Relaxed structures: BiTeSe4

Sheets with different numbers of (100) layers were taken from layered BiTeSe4, stacked as in the bulk. Indices refer to the conventional cell of the ordered crystal (P2/m). Each sheet stands free in vacuum, and its atoms and in-plane lattice relaxed.

BiTeSe4 (P2/m), relaxed in rVV10 (our DFT code):
{"group": "P2/m", "cell": {"a": 6.552, "b": 4.024, "c": 7.102, "beta": 112.69}, "sites": [["Bi", "1a", 0, 0, 0], ["Se", "2m", 0.2847, 0, 0.7602], ["Se", "2n", 0.2889, 0.5, 0.281], ["Te", "1f", 0, 0.5, 0.5]]}

BiTeSe4 (P2/m), relaxed in LDA (CP2K):
{"group": "P2/m", "cell": {"a": 6.324, "b": 3.909, "c": 6.878, "beta": 112.29}, "sites": [["Bi", "1a", 0, 0, 0], ["Se", "2m", 0.2898, 0, 0.7603], ["Se", "2n", 0.2939, 0.5, 0.2799], ["Te", "1f", 0, 0.5, 0.5]]}

A sheet of BiTeSe4 (P2/m), 1 layer, relaxed in r2SCAN+D3(BJ) (our DFT code):
6
Lattice="6.7938 0 0 0 3.9231 0 0 0 16.4924" pbc="T T F"
Se 4.453 0 6.548
Se 1.211 1.962 6.526
Bi 0 0 8.246
Te 3.397 1.962 8.246
Se 2.341 0 9.944
Se 5.583 1.962 9.966

A sheet of BiTeSe4 (P2/m), 1 layer, relaxed in rVV10 (our DFT code):
6
Lattice="6.9337 0 0 0 4.0016 0 0 0 16.4924" pbc="T T F"
Se 4.548 0 6.514
Se 1.232 2.001 6.493
Bi 0 0 8.246
Te 3.467 2.001 8.246
Se 2.386 0 9.978
Se 5.702 2.001 9.999

A sheet of BiTeSe4 (P2/m), 1 layer, relaxed in LDA (CP2K):
6
Lattice="6.7297 0 0 0 3.8844 0 0 0 16.4924" pbc="T T F"
Se 1.191 1.942 6.534
Se 4.419 0 6.551
Bi 0 0 8.246
Te 3.365 1.942 8.246
Se 2.311 0 9.941
Se 5.539 1.942 9.959

A sheet of BiTeSe4 (P2/m), 2 layers, relaxed in r2SCAN+D3(BJ) (our DFT code):
12
Lattice="7.0438 0 0 0 3.8823 0 0 0 22.5371" pbc="T T F"
Se 4.399 0 6.611
Se 1.07 1.941 6.624
Bi 6.788 0 8.325
Te 3.252 1.941 8.266
Se 2.154 0 9.97
Se 5.549 1.941 10.037
Se 4.002 1.941 12.5
Se 0.353 0 12.567
Bi 2.763 0 14.212
Te 6.299 1.941 14.271
Se 5.152 0 15.926
Se 1.437 1.941 15.913

A sheet of BiTeSe4 (P2/m), 2 layers, relaxed in rVV10 (our DFT code):
12
Lattice="7.1893 0 0 0 3.9766 0 0 0 22.5371" pbc="T T F"
Se 4.472 0 6.569
Se 1.054 1.988 6.57
Bi 6.91 0 8.29
Te 3.299 1.988 8.264
Se 2.17 0 10.003
Se 5.642 1.988 10.057
Se 0.389 0 12.534
Se 4.107 1.988 12.48
Bi 2.838 0 14.247
Te 6.449 1.988 14.273
Se 5.277 0 15.968
Se 1.505 1.988 15.967

A sheet of BiTeSe4 (P2/m), 2 layers, relaxed in LDA (CP2K):
12
Lattice="6.8996 0 0 0 3.8814 0 0 0 22.5371" pbc="T T F"
Se 4.435 0 6.69
Se 1.122 1.941 6.674
Bi 6.784 0 8.36
Te 3.33 1.941 8.358
Se 2.229 0 10.059
Se 5.559 1.941 10.09
Se 3.796 1.941 12.448
Se 0.226 0 12.479
Bi 2.571 0 14.177
Te 6.026 1.941 14.179
Se 4.92 0 15.847
Se 1.334 1.941 15.864

A sheet of BiTeSe4 (P2/m), 4 layers, relaxed in r2SCAN+D3(BJ) (our DFT code):
24
Lattice="6.8814 0 0 0 3.9285 0 0 0 34.6266" pbc="T T F"
Se 1.248 1.964 6.437
Se 4.526 0 6.452
Bi 0.009 0 8.149
Te 3.442 1.964 8.124
Se 2.376 0 9.825
Se 5.671 1.964 9.856
Se 3.724 1.964 12.543
Se 0.135 0 12.571
Bi 2.5 0 14.259
Te 5.939 1.964 14.257
Se 4.862 0 15.947
Se 1.273 1.964 15.97
Se 2.486 0 18.68
Se 6.075 1.964 18.657
Bi 4.847 0 20.368
Te 1.408 1.964 20.369
Se 0.331 0 22.056
Se 3.623 1.964 22.083
Se 4.972 0 24.801
Se 1.677 1.964 24.771
Bi 0.457 0 26.477
Te 3.906 1.964 26.502
Se 2.822 0 28.175
Se 6.1 1.964 28.19

A sheet of BiTeSe4 (P2/m), 4 layers, relaxed in rVV10 (our DFT code):
24
Lattice="7.0933 0 0 0 4.024 0 0 0 34.6266" pbc="T T F"
Se 4.65 0 6.604
Se 1.265 2.012 6.585
Bi 7.081 0 8.313
Te 3.522 2.012 8.295
Se 2.412 0 10.028
Se 5.822 2.012 10.06
Se 0.167 0 12.595
Se 3.863 2.012 12.551
Bi 2.593 0 14.302
Te 6.137 2.012 14.313
Se 5.004 0 16.034
Se 1.337 2.012 16.049
Se 2.57 0 18.593
Se 6.237 2.012 18.578
Bi 4.981 0 20.324
Te 1.437 2.012 20.314
Se 0.314 0 22.031
Se 3.711 2.012 22.075
Se 5.162 0 24.598
Se 1.752 2.012 24.566
Bi 0.493 0 26.314
Te 4.052 2.012 26.332
Se 2.924 0 28.022
Se 6.309 2.012 28.042

A sheet of BiTeSe4 (P2/m), 4 layers, relaxed in LDA (CP2K):
24
Lattice="6.8631 0 0 0 3.9024 0 0 0 34.6266" pbc="T T F"
Se 4.51 0 6.874
Se 1.223 1.951 6.85
Bi 6.861 0 8.538
Te 3.421 1.951 8.542
Se 2.338 0 10.244
Se 5.646 1.951 10.263
Se 0.175 0 12.691
Se 3.729 1.951 12.662
Bi 2.514 0 14.389
Te 5.943 1.951 14.388
Se 4.85 0 16.091
Se 1.302 1.951 16.111
Se 2.478 0 18.536
Se 6.026 1.951 18.515
Bi 4.814 0 20.237
Te 1.385 1.951 20.238
Se 0.29 0 21.936
Se 3.599 1.951 21.965
Se 4.99 0 24.383
Se 1.682 1.951 24.364
Bi 0.467 0 26.088
Te 3.907 1.951 26.085
Se 2.819 0 27.753
Se 6.105 1.951 27.776
